Relaxed structures: PbSnHf2O6

In PbSnHf2O6, every Pb atom was replaced by Ca or Sr. Each began in the structure of PbSnHf2O6, and the atoms and the lattice relaxed within its symmetry.

CaSnHf2O6 (P4/mmm), held on the lattice of PbSnHf2O6, relaxed in PBEsol (VASP):
{"group": "P4/mmm", "cell": {"a": 4.101, "c": 8.201}, "sites": [["Ca", "1c", 0.5, 0.5, 0], ["Hf", "2g", 0, 0, 0.2476], ["O", "1a", 0, 0, 0], ["O", "1b", 0, 0, 0.5], ["O", "4i", 0, 0.5, 0.241], ["Sn", "1d", 0.5, 0.5, 0.5]]}
